Triclinic Pt7Cu4 from first principles

The starting structure is a calculated one from the Alexandria database (agm003208307).

Method
Structure relaxed by r2SCAN in our DFT code. Also run on that structure: the hybrid HSE06 (our DFT code). Relaxed separately: PBEsol (our DFT code) and the machine-learned potential PET-OMAD-S.

Computing times, on virtual CPUs of a shared AMD EPYC server
Method | k-points | One run
r2SCAN (our DFT code) | 6×6×4 | 2 min on 1 CPU
r2SCAN (VASP) | 6×6×4 | not given
PBEsol (our DFT code) | 6×6×4 | 77 s on 1 CPU
r2SCAN+SOC (our DFT code) | 6×6×4 | 89 s on 4 CPUs
rMS-RPBEl (VASP) | 6×6×4 | not given
HSE06 (our DFT code) | 6×6×4 | 98 s on 6 CPUs
PET-OMAD-S | n/a | under 1 s on 1 CPU
One run is the wall time to compute the 11-atom cell from scratch, at fixed geometry with those k-points, plus any analysis of its bands, orbitals and charges, which differs between methods.

HSE06 tends to make a metal's bands too wide and its moments too large, so a GGA is often nearer to measurement. The density of states is a broadened average over interpolated bands, and can be 20% or more from the value at the Fermi level itself.

Structure
The crystal is triclinic (P-1). Its primitive cell in POSCAR format:
Pt7Cu4
1.0
-4.6733 -0.0011 0.0021
0.7735 4.6533 -0.0054
-0.012 -0.8242 -7.1198
Cu Pt
4 7
Direct
0.9077 0.4552 0.8168
0.0923 0.5448 0.1832
0.819 0.9089 0.6343
0.181 0.0911 0.3657
0 0 0
0.7331 0.3626 0.4553
0.2669 0.6374 0.5447
0.6399 0.8192 0.275
0.3601 0.1808 0.725
0.5464 0.2747 0.0928
0.4536 0.7253 0.9072

Stability
At 0 K, PBEsol finds no imaginary vibration at the zone centre.

Properties
Property | r2SCAN | HSE06 | PBEsol | PET-OMAD-S
Formation energy (eV/atom) | −0.129 | n/a | −0.100 | −0.105
Volume per atom (Å³) | 14.08 | n/a | 13.85 | 13.82
Bulk modulus (GPa) | n/a | n/a | 242 | 218
Density of states within 0.4 eV of E_F (states/eV per atom) | 0.83 | 0.56 | 0.89 | n/a
Shear modulus (GPa) | n/a | n/a | 74 | 62
Debye temperature from elasticity (K) | n/a | n/a | 286 | 261
Highest phonon at Γ (cm⁻¹) | n/a | n/a | 212 | 208

It has no band gap in r2SCAN, and the states at the Fermi level are mainly Pt d. It has none in HSE06 either.